Relaxed structures from a DFT study of S on Ge's site in GeSi (F-43m)

They can include metastable forms and reference structures, such as a clean host or a free molecule. Learned potentials proposed many of the starting structures, and made any amorphous part.

A periodic cell (Ge26SSi27), relaxed in HSE06:
54
Lattice="-8.3202 0 8.3202 0 8.3202 8.3202 -8.3202 8.3202 0" pbc="T T T"
Ge -2.749 2.728 0.029
Ge -5.57 8.316 2.748
Ge -2.787 0.009 2.793
Ge -2.79 5.54 2.755
Si -6.951 6.942 4.145
Si -4.168 4.164 4.152
Si -9.704 9.722 4.16
Ge -2.771 2.784 5.544
Ge -5.57 5.539 5.527
Ge -13.841 8.328 5.534
Ge -8.33 8.317 5.544
Ge -2.803 8.284 5.521
Ge -5.553 11.082 5.541
Ge -8.295 2.722 5.581
Si -6.932 4.161 6.938
Si -9.711 6.93 6.929
Si -4.188 6.924 6.925
Si -12.474 9.723 6.933
Si -6.941 9.709 6.93
Si -9.704 12.501 6.935
S -0.196 8.061 8.155
Ge -5.53 2.789 8.32
Ge -8.325 5.539 8.317
Ge -2.797 5.537 8.306
Ge -11.095 8.317 8.311
Ge -5.56 8.312 8.318
Ge -8.327 11.092 8.314
Si -9.703 4.161 9.71
Si -12.491 6.941 9.692
Si -6.936 6.927 9.706
Si -9.71 9.709 9.701
Si -4.179 9.699 9.717
Si -15.227 9.792 9.721
Si -12.482 12.486 9.711
Si -6.946 12.495 9.694
Si -9.806 15.255 9.716
Ge -8.324 8.313 11.084
Ge -16.635 11.106 11.104
Ge -11.101 11.081 11.089
Ge -5.561 11.1 11.085
Ge -13.866 13.862 11.096
Ge -8.343 13.873 11.081
Si -9.713 6.926 12.46
Si -12.496 9.703 12.467
Si -6.925 9.697 12.468
Si -15.251 12.487 12.482
Si -9.71 12.453 12.492
Si -12.475 15.251 12.484
Ge -8.328 5.543 13.851
Ge -11.093 13.848 13.867
Si -15.23 15.257 15.167
Si -9.721 9.632 15.255
Si -12.47 12.454 15.251
Ge -13.874 13.871 16.623

A periodic cell (Ge26SSi27, charge +2), relaxed in DD-RSH-CAM:
54
Lattice="-8.3202 0 8.3202 0 8.3202 8.3202 -8.3202 8.3202 0" pbc="T T T"
Ge -2.774 2.78 0.035
Ge -5.54 5.541 0.048
Ge -2.774 0.032 2.775
Ge -5.536 2.761 2.78
Ge -0.036 2.778 2.775
Ge -8.272 5.538 2.784
Ge -2.777 5.526 2.78
Ge -5.537 8.269 2.784
Si -4.156 4.149 4.162
Si -6.93 6.934 4.193
Si -9.699 9.704 4.178
Ge -5.547 0.033 5.547
Ge -8.282 2.783 5.541
Ge -5.537 5.525 5.544
Ge -0.043 5.543 5.541
Ge -2.783 8.272 5.536
Ge -11.097 11.082 5.544
Ge -11.09 5.56 5.553
Ge -8.316 8.319 5.559
Ge -5.557 11.091 5.556
Si -6.94 4.187 6.942
Si -9.705 6.945 6.936
Si -4.187 6.938 6.934
Si -12.463 9.705 6.942
Si -6.937 9.712 6.938
Si -9.707 12.458 6.931
S -8.318 0.038 8.315
Ge -5.546 2.778 8.285
Ge -2.78 5.541 8.276
Ge -8.32 5.563 8.32
Ge -11.083 8.32 8.324
Ge -5.558 8.321 8.318
Ge -8.319 11.086 8.322
Si -9.699 4.186 9.699
Si -12.449 6.935 9.71
Si -6.936 6.946 9.704
Si -15.226 9.728 9.733
Si -9.704 9.712 9.704
Si -4.174 9.703 9.699
Si -12.477 12.492 9.727
Si -6.928 12.455 9.712
Si -9.732 15.22 9.738
Ge -5.553 5.559 11.088
Ge -8.323 8.32 11.082
Ge -11.087 11.09 11.082
Si -9.706 6.937 12.452
Si -12.482 9.74 12.479
Si -6.938 9.704 12.461
Si -15.233 12.492 12.485
Si -9.733 12.492 12.475
Si -12.482 15.247 12.481
Si -9.733 9.736 15.22
Si -12.487 12.493 15.233
Si -15.231 15.232 15.236

A periodic cell (Ge26SSi27, charge +1, net moment 1 μB), relaxed in DD-RSH-CAM:
54
Lattice="-8.3202 0 8.3202 0 8.3202 8.3202 -8.3202 8.3202 0" pbc="T T T"
Ge -2.763 2.764 0.034
Ge -5.54 5.547 0.006
Ge -2.801 0.021 2.8
Ge -5.55 2.785 2.77
Ge -0.028 2.768 2.766
Ge -8.316 5.546 2.78
Ge -2.776 5.538 2.776
Ge -5.551 8.282 2.769
Si -4.158 4.159 4.161
Si -6.941 6.932 4.175
Si -9.71 9.71 4.174
Ge -5.521 0.023 5.521
Ge -5.543 5.538 5.543
Ge -8.288 2.766 5.555
Ge -2.766 2.784 5.55
Ge -11.089 5.546 5.552
Ge -8.319 8.322 5.553
Ge -2.765 8.278 5.555
Ge -5.549 11.086 5.55
Si -6.936 4.184 6.938
Si -9.708 6.944 6.932
Si -4.176 6.931 6.942
Si -12.463 9.712 6.929
Si -6.936 9.713 6.937
Si -9.701 12.49 6.94
Ge -5.552 2.769 8.289
Ge -2.785 5.544 8.315
Ge -8.321 5.561 8.319
S -16.63 8.327 8.324
Ge -11.088 8.323 8.32
Ge -5.552 8.323 8.32
Ge -8.319 11.095 8.321
Si -9.701 4.183 9.704
Si -12.464 6.932 9.7
Si -6.934 6.945 9.707
Si -15.249 9.727 9.706
Si -9.704 9.714 9.704
Si -4.176 9.711 9.713
Si -12.489 12.475 9.72
Si -6.938 12.49 9.703
Si -9.786 15.248 9.775
Ge -5.556 5.546 11.086
Ge -8.321 8.324 11.087
Ge -11.092 11.087 11.09
Si -9.698 6.931 12.464
Si -12.478 9.717 12.483
Si -6.928 9.712 12.464
Si -15.241 12.476 12.476
Si -9.72 12.474 12.487
Si -12.483 15.235 12.48
Ge -8.325 5.548 13.86
Si -12.473 12.474 15.243
Si -15.186 15.255 15.183
Si -9.698 9.712 15.262

A periodic cell (Ge26SSi27), relaxed in DD-RSH-CAM:
54
Lattice="-8.3202 0 8.3202 0 8.3202 8.3202 -8.3202 8.3202 0" pbc="T T T"
Ge -2.742 2.75 0.042
S -8.292 8.297 0.024
Ge -2.824 0.024 2.836
Ge -5.559 2.819 2.766
Ge -0.012 2.761 2.761
Ge -5.558 8.3 2.76
Si -4.154 4.179 4.167
Si -6.947 6.938 4.165
Si -9.714 9.729 4.178
Ge -5.482 0.027 5.5
Ge -5.544 5.559 5.549
Ge -8.284 2.751 5.582
Ge -2.749 2.818 5.565
Ge -11.079 5.533 5.561
Ge -8.319 8.334 5.553
Ge -2.74 8.287 5.582
Ge -5.535 11.087 5.554
Si -6.924 4.188 6.941
Si -9.704 6.947 6.936
Si -12.454 9.732 6.924
Si -6.93 9.721 6.944
Si -4.161 6.932 6.958
Si -9.686 12.536 6.954
Ge -5.553 2.764 8.302
Ge -13.854 5.564 8.292
Ge -8.313 5.564 8.327
Ge -11.084 8.334 8.322
Ge -5.542 8.333 8.333
Ge -8.313 11.114 8.327
Ge -11.099 13.88 8.361
Si -9.698 4.188 9.717
Si -12.47 6.938 9.695
Si -6.922 6.947 9.719
Si -15.269 9.723 9.68
Si -9.695 9.722 9.712
Si -4.173 9.729 9.736
Si -12.487 12.465 9.72
Si -6.942 12.537 9.699
Si -9.829 15.297 9.809
Ge -11.088 5.559 11.1
Ge -8.307 8.333 11.1
Ge -11.087 11.087 11.105
Ge -13.867 13.856 11.095
Ge -8.356 13.889 11.098
Si -9.68 6.933 12.483
Si -12.467 9.7 12.494
Si -6.908 9.728 12.474
Si -15.242 12.465 12.476
Si -9.697 12.463 12.504
Si -12.474 15.226 12.489
Ge -16.595 13.885 13.869
Si -15.138 15.296 15.143
Si -9.655 9.688 15.313
Si -12.454 12.461 15.263

A periodic cell (Ge26SSi27), relaxed in DD-RSH-CAM:
54
Lattice="-8.3202 0 8.3202 0 8.3202 8.3202 -8.3202 8.3202 0" pbc="T T T"
Ge -2.747 2.727 0.029
Ge -5.574 8.313 2.745
Ge -2.784 0.009 2.791
Ge -2.79 5.54 2.755
Si -6.952 6.942 4.146
Si -4.168 4.163 4.152
Si -9.703 9.723 4.16
Ge -2.77 2.784 5.545
Ge -5.57 5.539 5.527
Ge -13.845 8.328 5.538
Ge -8.33 8.317 5.544
Ge -2.802 8.285 5.523
Ge -5.554 11.081 5.541
Ge -8.295 2.721 5.583
Si -6.933 4.162 6.938
Si -9.712 6.931 6.928
Si -4.188 6.925 6.925
Si -12.473 9.724 6.933
Si -6.941 9.709 6.931
Si -9.704 12.502 6.935
S -0.187 8.074 8.161
Ge -5.534 2.787 8.32
Ge -8.325 5.54 8.317
Ge -2.795 5.539 8.306
Ge -11.095 8.317 8.311
Ge -5.559 8.312 8.318
Ge -8.328 11.092 8.314
Si -9.704 4.162 9.71
Si -12.491 6.941 9.691
Si -6.937 6.927 9.706
Si -9.71 9.71 9.701
Si -4.18 9.7 9.716
Si -15.236 9.784 9.713
Si -12.482 12.486 9.71
Si -6.946 12.495 9.695
Si -9.796 15.258 9.71
Ge -8.315 2.783 11.1
Ge -8.324 8.313 11.085
Ge -11.102 11.08 11.088
Ge -5.561 11.1 11.085
Ge -13.867 13.86 11.096
Ge -8.342 13.872 11.082
Si -9.715 6.927 12.459
Si -12.498 9.702 12.466
Si -6.926 9.698 12.468
Si -15.252 12.486 12.481
Si -9.71 12.451 12.492
Si -12.476 15.251 12.484
Ge -8.33 5.545 13.852
Ge -11.093 13.847 13.867
Si -15.236 15.258 15.176
Si -9.716 9.632 15.259
Si -12.469 12.453 15.251
Ge -13.873 13.87 16.623

A periodic cell (Ge26SSi27, charge +1, net moment 1 μB), relaxed in HSE06:
54
Lattice="-8.3202 0 8.3202 0 8.3202 8.3202 -8.3202 8.3202 0" pbc="T T T"
Ge -2.759 2.753 0.034
Ge -2.814 0.018 2.812
Ge -5.55 2.793 2.764
Ge -0.023 2.756 2.761
Ge -8.323 5.546 2.787
Ge -2.771 5.534 2.774
Ge -5.548 8.278 2.769
Si -4.161 4.166 4.161
Si -6.943 6.932 4.173
Si -9.711 9.709 4.174
Ge -5.517 0.034 5.519
Ge -2.761 2.793 5.548
Ge -5.546 5.542 5.546
Ge -8.287 2.766 5.552
Ge -11.088 5.542 5.554
Ge -8.319 8.32 5.553
Ge -2.762 8.273 5.557
Ge -5.548 11.081 5.551
Si -6.935 4.178 6.935
Si -9.706 6.94 6.932
Si -4.176 6.932 6.943
Si -12.454 9.717 6.927
Si -6.939 9.713 6.938
Si -9.698 12.497 6.946
Ge -5.548 2.767 8.287
Ge -2.791 5.543 8.32
Ge -13.858 5.551 8.328
Ge -8.319 5.554 8.318
S -16.601 8.33 8.302
Ge -11.083 8.322 8.321
Ge -5.555 8.321 8.322
Ge -8.319 11.096 8.323
Si -9.699 4.174 9.702
Si -12.459 6.933 9.7
Si -6.937 6.941 9.707
Si -15.243 9.715 9.691
Si -9.703 9.715 9.706
Si -4.178 9.71 9.715
Si -12.49 12.471 9.719
Si -6.946 12.499 9.701
Si -9.814 15.238 9.798
Ge -5.555 5.543 11.088
Ge -8.319 8.325 11.089
Ge -11.092 11.083 11.092
Si -9.698 6.931 12.463
Si -12.477 9.714 12.483
Si -6.926 9.719 12.459
Si -15.242 12.473 12.478
Si -9.721 12.471 12.487
Si -12.489 15.236 12.489
Ge -8.322 5.555 13.864
Si -12.474 12.472 15.244
Si -15.179 15.276 15.183
Si -9.688 9.706 15.255

A periodic cell (Ge26SSi27, charge +1, atomic moments summing to 0.4 μB), relaxed in r2SCAN:
54
Lattice="-8.3202 0 8.3202 0 8.3202 8.3202 -8.3202 8.3202 0" pbc="T T T"
Ge -2.759 2.755 0.035
Ge -2.813 0.016 2.81
Ge -5.552 2.795 2.764
Ge -0.024 2.757 2.76
Ge -8.323 5.546 2.787
Ge -2.771 5.536 2.773
Ge -5.548 8.281 2.77
Si -4.159 4.164 4.159
Si -6.942 6.931 4.171
Si -9.711 9.708 4.174
Ge -5.516 0.03 5.519
Ge -2.76 2.795 5.55
Ge -5.545 5.541 5.542
Ge -8.288 2.766 5.552
Ge -11.087 5.542 5.554
Ge -8.319 8.321 5.551
Ge -2.762 8.274 5.559
Ge -5.549 11.082 5.551
Si -6.935 4.178 6.933
Si -9.707 6.942 6.932
Si -4.177 6.93 6.942
Si -12.454 9.716 6.928
Si -6.939 9.712 6.938
Si -9.698 12.497 6.948
Ge -5.548 2.77 8.286
Ge -13.858 5.549 8.326
Ge -2.794 5.542 8.32
Ge -8.318 5.557 8.316
S -16.598 8.334 8.306
Ge -11.085 8.322 8.322
Ge -5.555 8.322 8.321
Ge -8.32 11.095 8.323
Si -9.697 4.176 9.702
Si -12.463 6.933 9.701
Si -6.937 6.942 9.708
Si -15.237 9.723 9.695
Si -9.704 9.714 9.706
Si -4.178 9.71 9.715
Si -12.491 12.469 9.719
Si -6.947 12.5 9.7
Si -9.822 15.226 9.804
Ge -5.556 5.543 11.088
Ge -8.32 8.325 11.09
Ge -11.092 11.084 11.092
Si -9.698 6.931 12.465
Si -12.476 9.714 12.484
Si -6.926 9.718 12.461
Si -15.244 12.472 12.478
Si -9.72 12.471 12.488
Si -12.488 15.235 12.488
Ge -8.322 5.554 13.865
Si -12.473 12.471 15.244
Si -15.173 15.267 15.177
Si -9.692 9.71 15.253
